Relaxed structures: W2PtPd3

In W2PtPd3, every Pt atom was replaced by Cu or Au. Each began in the structure of W2PtPd3, and the atoms and the lattice relaxed within its symmetry.

W2PtPd3 (Pmm2), relaxed in r2SCAN+SOC:
{"group": "Pmm2", "cell": {"a": 2.761, "b": 3.94, "c": 8.222}, "sites": [["Pd", "1a", 0, 0, 0.3362], ["Pd", "1a", 0, 0, 0.6639], ["Pd", "1d", 0.5, 0.5, 0.8304], ["Pt", "1d", 0.5, 0.5, 0.1615], ["W", "1a", 0, 0, 0.9998], ["W", "1d", 0.5, 0.5, 0.4983]]}

W2PtPd3 (Pmm2), relaxed in HISS:
{"group": "Pmm2", "cell": {"a": 2.75, "b": 3.914, "c": 8.169}, "sites": [["Pd", "1a", 0, 0, 0.3357], ["Pd", "1a", 0, 0, 0.6639], ["Pd", "1d", 0.5, 0.5, 0.8303], ["Pt", "1d", 0.5, 0.5, 0.1616], ["W", "1a", 0, 0, 0.9997], ["W", "1d", 0.5, 0.5, 0.4989]]}

W2CuPd3 (Pmm2), relaxed in PBEsol:
{"group": "Pmm2", "cell": {"a": 2.708, "b": 3.922, "c": 8.029}, "sites": [["Cu", "1d", 0.5, 0.5, 0.1657], ["Pd", "1a", 0, 0, 0.323], ["Pd", "1a", 0, 0, 0.6622], ["Pd", "1d", 0.5, 0.5, 0.8406], ["W", "1a", 0, 0, 0.0002], ["W", "1d", 0.5, 0.5, 0.4984]]}

W2CuPd3 (Pmm2), relaxed in r2SCAN+SOC:
{"group": "Pmm2", "cell": {"a": 2.721, "b": 3.942, "c": 8.069}, "sites": [["Cu", "1d", 0.5, 0.5, 0.1658], ["Pd", "1a", 0, 0, 0.3224], ["Pd", "1a", 0, 0, 0.6623], ["Pd", "1d", 0.5, 0.5, 0.8408], ["W", "1a", 0, 0, 0.0005], ["W", "1d", 0.5, 0.5, 0.4983]]}

W2CuPd3 (Pmm2), relaxed in HSE06:
{"group": "Pmm2", "cell": {"a": 2.716, "b": 3.941, "c": 8.046}, "sites": [["Cu", "1d", 0.5, 0.5, 0.1663], ["Pd", "1a", 0, 0, 0.3219], ["Pd", "1a", 0, 0, 0.6625], ["Pd", "1d", 0.5, 0.5, 0.8406], ["W", "1a", 0, 0, 0.9994], ["W", "1d", 0.5, 0.5, 0.4993]]}

W2CuPd3 (Pmm2), relaxed in HISS:
{"group": "Pmm2", "cell": {"a": 2.708, "b": 3.931, "c": 8.024}, "sites": [["Cu", "1d", 0.5, 0.5, 0.1663], ["Pd", "1a", 0, 0, 0.3215], ["Pd", "1a", 0, 0, 0.6627], ["Pd", "1d", 0.5, 0.5, 0.8406], ["W", "1a", 0, 0, 0.9996], ["W", "1d", 0.5, 0.5, 0.4993]]}

W2AuPd3 (Pmm2), relaxed in PBEsol:
{"group": "Pmm2", "cell": {"a": 2.758, "b": 3.972, "c": 8.201}, "sites": [["Au", "1d", 0.5, 0.5, 0.1641], ["Pd", "1a", 0, 0, 0.3362], ["Pd", "1a", 0, 0, 0.664], ["Pd", "1d", 0.5, 0.5, 0.8317], ["W", "1a", 0, 0, 0.9906], ["W", "1d", 0.5, 0.5, 0.5035]]}

W2AuPd3 (Pmm2), relaxed in r2SCAN+SOC:
{"group": "Pmm2", "cell": {"a": 2.771, "b": 3.995, "c": 8.238}, "sites": [["Au", "1d", 0.5, 0.5, 0.1638], ["Pd", "1a", 0, 0, 0.3361], ["Pd", "1a", 0, 0, 0.6643], ["Pd", "1d", 0.5, 0.5, 0.8313], ["W", "1a", 0, 0, 0.991], ["W", "1d", 0.5, 0.5, 0.5035]]}

W2AuPd3 (Pmm2), relaxed in HSE06:
{"group": "Pmm2", "cell": {"a": 2.767, "b": 3.987, "c": 8.21}, "sites": [["Au", "1d", 0.5, 0.5, 0.164], ["Pd", "1a", 0, 0, 0.3359], ["Pd", "1a", 0, 0, 0.6645], ["Pd", "1d", 0.5, 0.5, 0.8313], ["W", "1a", 0, 0, 0.9902], ["W", "1d", 0.5, 0.5, 0.5041]]}

W2AuPd3 (Pmm2), relaxed in HISS:
{"group": "Pmm2", "cell": {"a": 2.76, "b": 3.978, "c": 8.186}, "sites": [["Au", "1d", 0.5, 0.5, 0.164], ["Pd", "1a", 0, 0, 0.3355], ["Pd", "1a", 0, 0, 0.6648], ["Pd", "1d", 0.5, 0.5, 0.8312], ["W", "1a", 0, 0, 0.9904], ["W", "1d", 0.5, 0.5, 0.5042]]}

W2CuPd3 (Pmm2), held on the lattice of W2PtPd3, relaxed in r2SCAN:
{"group": "Pmm2", "cell": {"a": 2.76, "b": 3.94, "c": 8.225}, "sites": [["Cu", "1d", 0.5, 0.5, 0.1655], ["Pd", "1a", 0, 0, 0.3223], ["Pd", "1a", 0, 0, 0.6615], ["Pd", "1d", 0.5, 0.5, 0.8416], ["W", "1a", 0, 0, 0.0004], ["W", "1d", 0.5, 0.5, 0.4987]]}

W2CuPd3 (Pmm2), held on the lattice of W2PtPd3, relaxed in PBEsol:
{"group": "Pmm2", "cell": {"a": 2.748, "b": 3.918, "c": 8.185}, "sites": [["Cu", "1d", 0.5, 0.5, 0.1655], ["Pd", "1a", 0, 0, 0.323], ["Pd", "1a", 0, 0, 0.6615], ["Pd", "1d", 0.5, 0.5, 0.8411], ["W", "1a", 0, 0, 0.0001], ["W", "1d", 0.5, 0.5, 0.4988]]}

W2CuPd3 (Pmm2), held on the lattice of W2PtPd3, relaxed in r2SCAN+SOC:
{"group": "Pmm2", "cell": {"a": 2.761, "b": 3.94, "c": 8.222}, "sites": [["Cu", "1d", 0.5, 0.5, 0.1655], ["Pd", "1a", 0, 0, 0.3223], ["Pd", "1a", 0, 0, 0.6615], ["Pd", "1d", 0.5, 0.5, 0.8415], ["W", "1a", 0, 0, 0.0005], ["W", "1d", 0.5, 0.5, 0.4986]]}

W2CuPd3 (Pmm2), held on the lattice of W2PtPd3, relaxed in HSE06:
{"group": "Pmm2", "cell": {"a": 2.76, "b": 3.92, "c": 8.194}, "sites": [["Cu", "1d", 0.5, 0.5, 0.1661], ["Pd", "1a", 0, 0, 0.3221], ["Pd", "1a", 0, 0, 0.6618], ["Pd", "1d", 0.5, 0.5, 0.8413], ["W", "1a", 0, 0, 0.9992], ["W", "1d", 0.5, 0.5, 0.4995]]}

W2CuPd3 (Pmm2), held on the lattice of W2PtPd3, relaxed in HISS:
{"group": "Pmm2", "cell": {"a": 2.75, "b": 3.914, "c": 8.169}, "sites": [["Cu", "1d", 0.5, 0.5, 0.1661], ["Pd", "1a", 0, 0, 0.3216], ["Pd", "1a", 0, 0, 0.662], ["Pd", "1d", 0.5, 0.5, 0.8414], ["W", "1a", 0, 0, 0.9994], ["W", "1d", 0.5, 0.5, 0.4995]]}
